Crystal record: MnAlSn (I4mm)

This crystal was modelled from MnAlSi (I4mm) by replacing Si by Sn.

How was it computed?
Structure relaxed by PBEsol in our DFT code. Relaxed separately: the hybrid HSE06 (our DFT code), the machine-learned potential PET-OMat-S and r2SCAN (our DFT code).

Computing times, on virtual CPUs of a shared AMD EPYC server
Method | k-points | One run
PBEsol (our DFT code) | 12×12×12 | 30 s on 1 CPU
r2SCAN (our DFT code) | 12×12×12 | 24 s on 1 CPU
HISS (our DFT code) | 11×11×11 | 50 s on 4 CPUs
HSE06 (our DFT code) | 11×11×11 | 44 s on 4 CPUs
RPA@PBEsol (VASP) | n/a | not given
PET-OMat-S | n/a | under 1 s on 1 CPU
One run is the wall time to compute the 3-atom cell from scratch, at fixed geometry with those k-points, plus any analysis of its bands, orbitals and charges, which differs between methods. The RPA's time for a cell covers about twenty starts of its program, on the primitive cell and several k-meshes, which count as one run.

The properties listed below are for a state with no moment on Mn. The formation energy's elemental references include antiferromagnetic fcc Mn. A review of the runs doubts the formation energy from HSE06 (our DFT code), as a missing or small moment may come from starting with too little spin, or none.

Where are the atoms?
data_MnAlSn
_symmetry_space_group_name_H-M 'I4mm'
_symmetry_Int_Tables_number 107
_cell_length_a 3.23
_cell_length_b 3.23
_cell_length_c 8.666
_cell_angle_alpha 90
_cell_angle_beta 90
_cell_angle_gamma 90
loop_
_atom_site_label
_atom_site_fract_x
_atom_site_fract_y
_atom_site_fract_z
Al1 0 0 0.658
Sn1 0 0 0.351
Mn1 0 0 0.0225

What does the calculation predict?
Property | Method and value
Band gap (eV) | PBEsol gives 0.28, HSE06 gives 1.78, r2SCAN gives 0.72
Formation energy (eV/atom) | PBEsol gives 0.007, HSE06 gives 0.583, PET-OMat-S gives 0.043, r2SCAN gives 0.206
Volume per atom (Å³) | PBEsol gives 15.07, HSE06 gives 14.97, PET-OMat-S gives 15.66, r2SCAN gives 15.17
Bulk modulus (GPa) | PBEsol gives 137, HSE06 gives 143, PET-OMat-S gives 143, r2SCAN gives 140
Harmonic-mean electron mass (m_e) | HSE06 gives 0.915, r2SCAN gives 1.029
Harmonic-mean hole mass (m_e) | HSE06 gives 1.26

The hybrid HISS in our DFT code disagrees on the harmonic-mean hole mass, giving 0.93 m_e.

What is known of its stability?
At 0 K, PBEsol finds no imaginary vibration at the zone centre. The RPA's numerical error is about 5 meV per atom in a crystal with a clear gap and 15 in one without (40 in a magnetic metal), or at times three times that, so it doesn't resolve smaller differences. Its formation energies count from magnetic elements whose own energies can be 0.1 to 0.2 eV per atom off. In RPA@PBEsol (VASP), at the PBEsol geometry and so with some strain energy, this crystal's formation energy from the elements is −0.001 eV/atom.